Relaxed structures: Ga8PAs7

One point defect at a time was put into Ga8PAs7: As-on-Ga antisite (site 2 of 4); P-on-As antisite (site 1 of 3); Ga-on-As antisite (site 2 of 3). The perfect cell has 32 atoms. Its lattice was held, and the atoms relaxed.

Ga8PAs7 (Fmm2), relaxed in r2SCAN:
{"group": "Fmm2", "cell": {"a": 7.976, "b": 15.948, "c": 11.276}, "sites": [["As", "4a", 0, 0, 0.625], ["As", "8c", 0, 0.2483, 0.125], ["As", "16e", 0.2498, 0.124, 0.375], ["Ga", "8b", 0.25, 0.25, 0.499], ["Ga", "8c", 0, 0.121, 0.2479], ["Ga", "8c", 0, 0.1256, 0.7499], ["Ga", "8d", 0.2443, 0, 0.0031], ["P", "4a", 0, 0, 0.125]]}

Ga8PAs7 (Fmm2), relaxed in PBEsol:
{"group": "Fmm2", "cell": {"a": 7.964, "b": 15.923, "c": 11.258}, "sites": [["As", "4a", 0, 0, 0.6249], ["As", "8c", 0, 0.2481, 0.1251], ["As", "16e", 0.2498, 0.124, 0.375], ["Ga", "8b", 0.25, 0.25, 0.499], ["Ga", "8c", 0, 0.1208, 0.2479], ["Ga", "8c", 0, 0.1257, 0.7499], ["Ga", "8d", 0.244, 0, 0.0033], ["P", "4a", 0, 0, 0.125]]}

A neutral As-on-Ga antisite (site 2 of 4) in Ga8PAs7 (Fmm2), 32-atom cell, relaxed in r2SCAN:
32
Lattice="-7.9756 0 0 0 -7.9742 -5.6378 0 -7.9742 5.6378" pbc="T T T"
As -5.983 -9.969 -4.221
As -1.992 -9.969 -4.221
As -5.975 -5.993 -4.231
As -2.001 -5.993 -4.231
Ga 0 -10.007 -2.823
Ga -3.988 -9.866 -2.8
Ga -3.988 -6.04 -2.797
Ga 0 -5.973 -2.828
As 0 -11.997 -1.4
P -3.988 -7.954 -1.419
As 0 -7.995 -1.444
As -3.988 -4.03 -1.417
As 0 -3.949 -1.433
As -3.988 -11.776 -1.308
Ga -5.946 -8.001 -0.069
Ga -2.03 -8.001 -0.069
Ga -5.999 -11.939 0.04
Ga -1.977 -11.939 0.04
Ga -5.986 -3.974 -0.015
Ga -1.989 -3.974 -0.015
As -6.066 -6.009 1.329
As -1.909 -6.009 1.329
As -5.998 -9.934 1.426
As -1.978 -9.934 1.426
Ga -3.988 -10.017 2.805
As -3.988 -5.964 2.837
Ga 0 -9.876 2.858
Ga 0 -6.048 2.858
P 0 -7.965 4.248
As -3.988 -8.106 4.295
Ga -6.038 -7.986 5.626
Ga -1.938 -7.986 5.626

A neutral As-on-Ga antisite (site 2 of 4) in Ga8PAs7 (Fmm2), 32-atom cell, relaxed in PBEsol:
32
Lattice="-7.9642 0 0 0 -7.9614 -5.6291 0 -7.9614 5.6291" pbc="T T T"
As -5.975 -9.95 -4.216
As -1.989 -9.95 -4.216
As -5.966 -5.984 -4.223
As -1.998 -5.984 -4.223
Ga 0 -9.988 -2.817
Ga -3.982 -9.848 -2.799
Ga -3.982 -6.033 -2.791
Ga 0 -5.962 -2.821
As 0 -11.979 -1.399
As 0 -7.978 -1.436
P -3.982 -7.944 -1.417
As -3.982 -4.024 -1.415
As 0 -3.943 -1.428
As -3.982 -11.767 -1.315
Ga -5.933 -7.989 -0.069
Ga -2.031 -7.989 -0.069
Ga -5.991 -11.923 0.039
Ga -1.973 -11.923 0.039
Ga -5.976 -3.966 -0.012
Ga -1.988 -3.966 -0.012
As -6.052 -5.999 1.332
As -1.912 -5.999 1.332
As -5.989 -9.92 1.422
As -1.975 -9.92 1.422
Ga -3.982 -10.001 2.798
As -3.982 -5.953 2.835
Ga 0 -9.86 2.854
Ga 0 -6.041 2.855
P 0 -7.953 4.241
As -3.982 -8.086 4.284
Ga -6.031 -7.97 5.615
Ga -1.933 -7.97 5.615

A neutral P-on-As antisite (site 1 of 3) in Ga8PAs7 (Fmm2), 32-atom cell, relaxed in r2SCAN:
32
Lattice="-7.9756 0 0 0 -7.9742 -5.6378 0 -7.9742 5.6378" pbc="T T T"
As -5.973 -9.961 -4.214
As -2.003 -9.961 -4.214
Ga -3.988 -9.957 -2.756
Ga 0 -9.976 -2.813
Ga -3.988 -6.053 -2.8
Ga 0 -5.959 -2.835
As 0 -11.988 -1.407
P -3.988 -11.934 -1.407
P -3.988 -7.988 -1.409
As 0 -7.959 -1.409
As -3.988 -4.015 -1.413
As 0 -3.96 -1.411
Ga -5.937 -11.961 -0.026
Ga -2.039 -11.961 -0.026
Ga -5.931 -7.965 -0.029
Ga -2.044 -7.965 -0.029
Ga -5.982 -3.987 0.013
Ga -1.993 -3.987 0.013
As -5.973 -13.964 1.394
As -2.002 -13.964 1.394
As -5.976 -9.959 1.394
As -1.999 -9.959 1.394
As -5.975 -5.987 1.425
As -2.001 -5.987 1.425
Ga -3.988 -9.969 2.815
Ga 0 -9.916 2.827
Ga 0 -6.045 2.848
Ga -3.988 -5.918 2.859
As -3.988 -7.961 4.228
P 0 -7.988 4.228
Ga -6.022 -7.984 5.608
Ga -1.953 -7.984 5.608

A neutral P-on-As antisite (site 1 of 3) in Ga8PAs7 (Fmm2), 32-atom cell, relaxed in PBEsol:
32
Lattice="-7.9642 0 0 0 -7.9614 -5.6291 0 -7.9614 5.6291" pbc="T T T"
As -5.963 -9.945 -4.206
As -2.001 -9.945 -4.206
Ga 0 -9.96 -2.807
Ga -3.982 -6.047 -2.796
Ga 0 -5.948 -2.831
Ga -3.982 -9.94 -2.75
As 0 -11.971 -1.405
P -3.982 -11.913 -1.405
P -3.982 -7.976 -1.407
As 0 -7.945 -1.407
As -3.982 -4.011 -1.411
As 0 -3.952 -1.409
Ga -5.927 -11.942 -0.027
Ga -2.038 -11.942 -0.027
Ga -5.921 -7.951 -0.03
Ga -2.043 -7.951 -0.03
Ga -5.974 -3.981 0.014
Ga -1.991 -3.981 0.014
As -5.964 -13.942 1.39
As -2 -13.942 1.39
As -5.968 -9.943 1.391
As -1.996 -9.943 1.391
As -5.966 -5.978 1.424
As -1.998 -5.978 1.424
Ga -3.982 -9.954 2.811
Ga 0 -9.898 2.822
Ga 0 -6.039 2.845
Ga -3.982 -5.905 2.857
P 0 -7.977 4.222
As -3.982 -7.947 4.221
Ga -6.015 -7.972 5.598
Ga -1.949 -7.972 5.598

A neutral Ga-on-As antisite (site 2 of 3) in Ga8PAs7 (Fmm2), 32-atom cell, relaxed in r2SCAN:
32
Lattice="-7.9756 0 0 0 -7.9742 -5.6378 0 -7.9742 5.6378" pbc="T T T"
As -5.981 -9.928 -4.226
As -1.997 -9.947 -4.232
As -5.981 -5.996 -4.231
Ga -0.003 -9.958 -2.825
Ga -3.986 -9.886 -2.8
Ga -3.962 -6.054 -2.78
Ga -0.025 -5.968 -2.82
As -7.974 -11.975 -1.424
As -3.976 -11.925 -1.42
P -4.005 -7.981 -1.385
As -0.003 -7.974 -1.396
As -7.973 -3.962 -1.395
As -4 -4.014 -1.394
Ga -5.976 -11.969 -0.01
Ga -1.981 -11.967 0.01
Ga -5.943 -7.991 -0.006
Ga -2.046 -7.966 -0.033
Ga -5.982 -3.971 0.04
Ga -1.998 -3.989 0.014
Ga -2.023 -13.966 1.374
As -5.985 -9.979 1.411
As -1.992 -9.948 1.407
As -5.984 -5.996 1.412
As -1.993 -5.994 1.416
Ga -3.986 -9.998 2.814
Ga 0 -9.926 2.835
Ga -3.986 -5.973 2.827
Ga 0 -6.044 2.847
P -7.969 -7.99 4.211
As -3.975 -7.987 4.22
Ga -6.021 -7.969 5.581
Ga -1.928 -7.956 5.595

A neutral Ga-on-As antisite (site 2 of 3) in Ga8PAs7 (Fmm2), 32-atom cell, relaxed in PBEsol:
32
Lattice="-7.9642 0 0 0 -7.9614 -5.6291 0 -7.9614 5.6291" pbc="T T T"
As -5.972 -9.908 -4.219
As -1.995 -9.93 -4.227
As -5.969 -5.987 -4.221
Ga -3.981 -9.867 -2.795
Ga -0.004 -9.943 -2.821
Ga -3.951 -6.048 -2.777
Ga -0.027 -5.956 -2.817
As -0.002 -11.957 -1.421
As -3.967 -11.903 -1.417
P -4 -7.967 -1.382
As -0.003 -7.959 -1.395
As -7.961 -3.954 -1.393
As -3.995 -4.012 -1.393
Ga -5.967 -11.953 -0.012
Ga -1.979 -11.951 0.016
Ga -5.934 -7.98 -0.007
Ga -2.045 -7.952 -0.036
Ga -5.974 -3.964 0.042
Ga -1.996 -3.984 0.014
Ga -2.016 -13.947 1.372
As -5.976 -9.966 1.409
As -1.989 -9.931 1.404
As -5.976 -5.987 1.41
As -1.99 -5.986 1.415
Ga -3.98 -9.983 2.81
Ga 0 -9.907 2.83
Ga -3.981 -5.962 2.824
Ga 0 -6.037 2.845
P -7.96 -7.977 4.205
As -3.968 -7.974 4.215
Ga -6.015 -7.953 5.569
Ga -1.923 -7.943 5.586
